La2Cu6Al (P-3m1)

This crystal was modelled from La2Pd6Al (P-3m1) by replacing Pd by Cu.

How was it computed?
VASP relaxed the cell in r2SCAN, with PBE PAW potentials (Al, Cu, La), a 500 eV cutoff, Gaussian smearing of 0.1 eV. A copy was also relaxed with PBEsol (Quantum ESPRESSO) and the machine-learned potential PET-OMat-S.

Computing times, on virtual CPUs of a shared AMD EPYC server
Method | k-points | One run
r2SCAN (VASP) | 6×6×5 | not given
r2SCAN (GPAW) | 6×6×5 | 7.9 min on 6 CPUs
PBEsol (Quantum ESPRESSO) | 6×6×5 | not given
MS-B86bl (VASP) | 6×6×5 | not given
PET-OMat-S | n/a | under 1 s on 1 CPU
One run is the wall time to compute the 9-atom cell from scratch, at fixed geometry with those k-points, plus any analysis of its bands, orbitals and charges, which differs between methods.

A machine-learned potential finds that this structure, once disturbed, distorts and gains at least 11 meV per atom. The density of states is a broadened average over interpolated bands, and can be 20% or more from the value at the Fermi level itself.

What does the calculation predict?
Property | r2SCAN | PBEsol | PET-OMat-S
Formation energy (eV/atom) | −0.161 | −0.147 | −0.186
Volume per atom (Å³) | 17.40 | 16.81 | 17.73
Density of states within 0.4 eV of E_F (states/eV per atom) | 0.52 | 0.55 | n/a

It has no band gap in r2SCAN.

What is known of its stability?
At 0 K, PET-OMat-S finds it unstable, with imaginary vibration at the zone centre (down to 48i cm⁻¹).

Where are the atoms?
The crystal is trigonal (P-3m1). Its primitive cell in POSCAR format:
La2Cu6Al
1.0
5.5251 0 0
-2.7625 4.7848 0
0 0 5.9243
Al Cu La
1 6 2
Direct
0 0 0
0.1755 0.8245 0.6559
0.8245 0.1755 0.3441
0.1755 0.351 0.6559
0.8245 0.649 0.3441
0.649 0.8245 0.6559
0.351 0.1755 0.3441
0.3333 0.6667 0.1595
0.6667 0.3333 0.8405